Relaxed structures: PbTiTa2Se8

Biaxial strain was applied to PbTiTa2Se8 in the (001) plane. Positive strain is tensile. Indices refer to the conventional cell of the ordered crystal (Cm). The atoms and the rest of the lattice relaxed, so that the only stress is the imposed one.

PbTiTa2Se8 (Cm), +0.8% biaxial strain in the (001) plane, relaxed in PBEsol (GPAW):
{"group": "Cm", "cell": {"a": 18.774, "b": 5.032, "c": 6.851, "beta": 96.95}, "sites": [["Pb", "2a", 0.2942, 0.5, 0.5992], ["Se", "2a", 0.0221, 0.5, 0.1016], ["Se", "2a", 0.1052, 0, 0.8698], ["Se", "2a", 0.141, 0.5, 0.4588], ["Se", "2a", 0.2151, 0.5, 0.9933], ["Se", "2a", 0.2771, 0, 0.3608], ["Se", "2a", 0.3456, 0, 0.8741], ["Se", "2a", 0.3943, 0.5, 0.2822], ["Se", "2a", 0.4713, 0, 0.5858], ["Ta", "2a", 0.0894, 0.5, 0.7591], ["Ta", "2a", 0.4107, 0, 0.2286], ["Ti", "2a", 0.2342, 0, 0.02]]}

PbTiTa2Se8 (Cm), +1.6% biaxial strain in the (001) plane, relaxed in PBEsol (GPAW):
{"group": "Cm", "cell": {"a": 18.923, "b": 5.072, "c": 6.812, "beta": 97.13}, "sites": [["Pb", "2a", 0.2928, 0.5, 0.5973], ["Se", "2a", 0.021, 0.5, 0.1015], ["Se", "2a", 0.1065, 0, 0.8696], ["Se", "2a", 0.1402, 0.5, 0.4587], ["Se", "2a", 0.2154, 0.5, 0.9926], ["Se", "2a", 0.2781, 0, 0.3618], ["Se", "2a", 0.3451, 0, 0.8726], ["Se", "2a", 0.3939, 0.5, 0.282], ["Se", "2a", 0.4722, 0, 0.587], ["Ta", "2a", 0.0897, 0.5, 0.7614], ["Ta", "2a", 0.4105, 0, 0.2297], ["Ti", "2a", 0.2346, 0, 0.0189]]}

PbTiTa2Se8 (Cm), +2.4% biaxial strain in the (001) plane, relaxed in PBEsol (GPAW):
{"group": "Cm", "cell": {"a": 19.072, "b": 5.112, "c": 6.773, "beta": 97.28}, "sites": [["Pb", "2a", 0.2917, 0.5, 0.5953], ["Se", "2a", 0.0201, 0.5, 0.1021], ["Se", "2a", 0.1074, 0, 0.8698], ["Se", "2a", 0.1395, 0.5, 0.4581], ["Se", "2a", 0.2155, 0.5, 0.9925], ["Se", "2a", 0.279, 0, 0.3623], ["Se", "2a", 0.3446, 0, 0.8715], ["Se", "2a", 0.3937, 0.5, 0.282], ["Se", "2a", 0.4731, 0, 0.5882], ["Ta", "2a", 0.0901, 0.5, 0.7633], ["Ta", "2a", 0.4104, 0, 0.2307], ["Ti", "2a", 0.2349, 0, 0.0176]]}

PbTiTa2Se8 (Cm), +2.4% biaxial strain in the (001) plane, other dimensions held, relaxed in PBEsol (GPAW):
{"group": "Cm", "cell": {"a": 19.072, "b": 5.112, "c": 6.899, "beta": 97.05}, "sites": [["Pb", "2a", 0.2918, 0.5, 0.5947], ["Se", "2a", 0.0197, 0.5, 0.0988], ["Se", "2a", 0.1081, 0, 0.8654], ["Se", "2a", 0.1404, 0.5, 0.4609], ["Se", "2a", 0.2138, 0.5, 0.9912], ["Se", "2a", 0.279, 0, 0.3611], ["Se", "2a", 0.3443, 0, 0.8782], ["Se", "2a", 0.3938, 0.5, 0.2851], ["Se", "2a", 0.473, 0, 0.5858], ["Ta", "2a", 0.0898, 0.5, 0.7591], ["Ta", "2a", 0.4112, 0, 0.231], ["Ti", "2a", 0.235, 0, 0.0219]]}
